Computed properties of MgPbSeS (I41md)

This crystal was derived from MgCdS2 (I41/amd) by replacing 50% of the S by Se in an ordered pattern, then replacing Cd by Pb.

We optimised the atoms and lattice with plane-wave r2SCAN in our DFT code, keeping the symmetry. For comparison we relaxed it with the hybrid HSE06 (our DFT code).

Computing times, on virtual CPUs of a shared AMD EPYC server
Method | k-points | One run
r2SCAN (our DFT code) | 10×10×10 | 3 min on 1 CPU
rSCAN (VASP) | 10×10×10 | not given
TASK (VASP) | 10×10×10 | not given
PBE0-1/3 (VASP) | 3×3×3 | not given
HSE06 (our DFT code) | 10×10×10 | 69 s on 16 CPUs
One run is the wall time to compute the 8-atom cell from scratch, at fixed geometry with those k-points, plus any analysis of its bands, orbitals and charges, which differs between methods. Semilocal runs correct the energies, forces and stresses of PBE0-1/3 (VASP) for a coarse k-mesh, and a single run's time leaves them out.

A machine-learned potential finds that this structure, once disturbed, distorts and gains at least 18 meV per atom. Spin-orbit coupling is left out of the properties listed below, though the crystal holds Pb. The formation energy's elemental references include the S8 molecule.

The crystal is tetragonal (I41md). Its primitive cell in JSON:
{"lattice_angstrom": [[-2.9271, 2.9271, 5.6134], [2.9271, -2.9271, 5.6134], [2.9271, 2.9271, -5.6134]], "species": ["Mg", "Mg", "Se", "Se", "S", "S", "Pb", "Pb"], "fractional": [[0.2437, 0.7437, 0.5], [0.4937, 0.4937, 0.0], [0.73, 0.73, 0.0], [0.48, 0.98, 0.5], [0.0189, 0.5189, 0.5], [0.2689, 0.2689, 0.0], [0.0074, 0.0074, 0.0], [0.7574, 0.2574, 0.5]]}

Property | Method and value
Band gap (eV) | r2SCAN gives 1.50, HSE06 gives 1.67
Formation energy (eV/atom) | r2SCAN gives −1.029, HSE06 gives −0.942
Volume per atom (Å³) | r2SCAN gives 24.05, HSE06 gives 23.95
Harmonic-mean electron mass (m_e) | r2SCAN gives 0.207, HSE06 gives 0.198

In r2SCAN the valence edge is mainly Se p, Pb s and S p; the conduction edge is mainly Pb p. TASK in the program VASP disagrees on the band gap, giving 2.24 eV. PBEsol in our DFT code disagrees on the band gap, giving 1.02 eV.

At 0 K, r2SCAN finds it unstable, with imaginary vibration at the zone centre (down to 125i cm⁻¹).